Relaxed structures: AuSn4Sb

In AuSn4Sb, every Sn atom was replaced by Ga or Pd. Each began in the structure of AuSn4Sb, and the atoms and the lattice relaxed within its symmetry.

AuSn4Sb (R-3m), unstable to distortion according to a learned potential, relaxed in r2SCAN+SOC:
{"group": "R-3m", "cell": {"a": 4.328, "c": 31.212}, "sites": [["Au", "3a", 0, 0, 0], ["Sb", "3b", 0, 0, 0.5], ["Sn", "6c", 0, 0, 0.1087], ["Sn", "6c", 0, 0, 0.3734]]}

AuSn4Sb (R-3m), unstable to distortion according to a learned potential, relaxed in HSE06:
{"group": "R-3m", "cell": {"a": 4.336, "c": 31.012}, "sites": [["Au", "3a", 0, 0, 0], ["Sb", "3b", 0, 0, 0.5], ["Sn", "6c", 0, 0, 0.1086], ["Sn", "6c", 0, 0, 0.3739]]}

AuGa4Sb (R-3m), relaxed in PBEsol:
{"group": "R-3m", "cell": {"a": 4.331, "c": 23.939}, "sites": [["Au", "3a", 0, 0, 0], ["Ga", "6c", 0, 0, 0.1086], ["Ga", "6c", 0, 0, 0.37], ["Sb", "3b", 0, 0, 0.5]]}

AuGa4Sb (R-3m), relaxed in r2SCAN+SOC:
{"group": "R-3m", "cell": {"a": 4.339, "c": 24.052}, "sites": [["Au", "3a", 0, 0, 0], ["Ga", "6c", 0, 0, 0.108], ["Ga", "6c", 0, 0, 0.3689], ["Sb", "3b", 0, 0, 0.5]]}

AuGa4Sb (R-3m), relaxed in HSE06:
{"group": "R-3m", "cell": {"a": 4.416, "c": 23.796}, "sites": [["Au", "3a", 0, 0, 0], ["Ga", "6c", 0, 0, 0.1102], ["Ga", "6c", 0, 0, 0.3673], ["Sb", "3b", 0, 0, 0.5]]}

AuPd4Sb (R-3m), relaxed in PBEsol:
{"group": "R-3m", "cell": {"a": 4.345, "c": 20.505}, "sites": [["Au", "3a", 0, 0, 0], ["Pd", "6c", 0, 0, 0.1298], ["Pd", "6c", 0, 0, 0.3759], ["Sb", "3b", 0, 0, 0.5]]}

AuPd4Sb (R-3m), relaxed in r2SCAN+SOC:
{"group": "R-3m", "cell": {"a": 4.385, "c": 20.604}, "sites": [["Au", "3a", 0, 0, 0], ["Pd", "6c", 0, 0, 0.1303], ["Pd", "6c", 0, 0, 0.376], ["Sb", "3b", 0, 0, 0.5]]}

AuPd4Sb (R-3m), relaxed in HSE06:
{"group": "R-3m", "cell": {"a": 4.39, "c": 20.634}, "sites": [["Au", "3a", 0, 0, 0], ["Pd", "6c", 0, 0, 0.1313], ["Pd", "6c", 0, 0, 0.3779], ["Sb", "3b", 0, 0, 0.5]]}

AuGa4Sb (R-3m), held on the lattice of AuSn4Sb, relaxed in r2SCAN:
{"group": "R-3m", "cell": {"a": 4.332, "c": 31.196}, "sites": [["Au", "3a", 0, 0, 0], ["Ga", "6c", 0, 0, 0.1209], ["Ga", "6c", 0, 0, 0.3528], ["Sb", "3b", 0, 0, 0.5]]}

AuGa4Sb (R-3m), held on the lattice of AuSn4Sb, relaxed in PBEsol:
{"group": "R-3m", "cell": {"a": 4.305, "c": 30.716}, "sites": [["Au", "3a", 0, 0, 0], ["Ga", "6c", 0, 0, 0.1187], ["Ga", "6c", 0, 0, 0.3592], ["Sb", "3b", 0, 0, 0.5]]}

AuGa4Sb (R-3m), held on the lattice of AuSn4Sb, relaxed in r2SCAN+SOC:
{"group": "R-3m", "cell": {"a": 4.328, "c": 31.211}, "sites": [["Au", "3a", 0, 0, 0], ["Ga", "6c", 0, 0, 0.1208], ["Ga", "6c", 0, 0, 0.3524], ["Sb", "3b", 0, 0, 0.5]]}

AuGa4Sb (R-3m), held on the lattice of AuSn4Sb, relaxed in HSE06:
{"group": "R-3m", "cell": {"a": 4.336, "c": 31.014}, "sites": [["Au", "3a", 0, 0, 0], ["Ga", "6c", 0, 0, 0.1196], ["Ga", "6c", 0, 0, 0.3568], ["Sb", "3b", 0, 0, 0.5]]}
